Relaxed structures: CaCdGeP2

In CaCdGeP2, one Cd atom in 6 was replaced by Al, Ag or Au. All runs used one cell of 30 atoms, in which the atoms and the lattice relaxed.

Al substituting for Cd in CaCdGeP2 (P63mc), 1 in 6, relaxed in PBEsol:
{"group": "P31m", "cell": {"a": 6.828, "c": 16.584}, "sites": [["Al", "1a", 0, 0, 0.8381], ["Ca", "3c", 0, 0.6591, 0.9921], ["Ca", "3c", 0, 0.6666, 0.4902], ["Cd", "2b", "1/3", "2/3", 0.8282], ["Cd", "3c", 0, 0.3336, 0.3317], ["Ge", "1a", 0, 0, 0.6806], ["Ge", "2b", "1/3", "2/3", 0.6715], ["Ge", "3c", 0, 0.33, 0.1721], ["P", "1a", 0, 0, 0.1076], ["P", "1a", 0, 0, 0.3946], ["P", "2b", "1/3", "2/3", 0.1094], ["P", "2b", "1/3", "2/3", 0.3955], ["P", "3c", 0, 0.3184, 0.8903], ["P", "3c", 0, 0.3236, 0.6137]]}

Ag substituting for Cd in CaCdGeP2 (P63mc), 1 in 6, spin-polarized, relaxed in PBEsol:
{"group": "P31m", "cell": {"a": 6.832, "c": 16.676}, "sites": [["Ag", "1a", 0, 0, 0.8377], ["Ca", "3c", 0, 0.3324, 0.4917], ["Ca", "3c", 0, 0.333, 0.9875], ["Cd", "2b", "1/3", "2/3", 0.8302], ["Cd", "3c", 0, 0.6661, 0.3325], ["Ge", "1a", 0, 0, 0.6836], ["Ge", "2b", "1/3", "2/3", 0.6729], ["Ge", "3c", 0, 0.6664, 0.1736], ["P", "1a", 0, 0, 0.1092], ["P", "1a", 0, 0, 0.3944], ["P", "2b", "1/3", "2/3", 0.1089], ["P", "2b", "1/3", "2/3", 0.3953], ["P", "3c", 0, 0.6665, 0.6107], ["P", "3c", 0, 0.6689, 0.8909]]}

Au substituting for Cd in CaCdGeP2 (P63mc), 1 in 6, spin-polarized, relaxed in PBEsol:
{"group": "P31m", "cell": {"a": 6.845, "c": 16.588}, "sites": [["Au", "1a", 0, 0, 0.8428], ["Ca", "3c", 0, 0.6662, 0.987], ["Ca", "3c", 0, 0.668, 0.4919], ["Cd", "2b", "1/3", "2/3", 0.8287], ["Cd", "3c", 0, 0.3343, 0.333], ["Ge", "1a", 0, 0, 0.6886], ["Ge", "2b", "1/3", "2/3", 0.6719], ["Ge", "3c", 0, 0.3336, 0.1731], ["P", "1a", 0, 0, 0.1085], ["P", "1a", 0, 0, 0.3942], ["P", "2b", "1/3", "2/3", 0.1079], ["P", "2b", "1/3", "2/3", 0.3958], ["P", "3c", 0, 0.3318, 0.8891], ["P", "3c", 0, 0.3325, 0.6117]]}
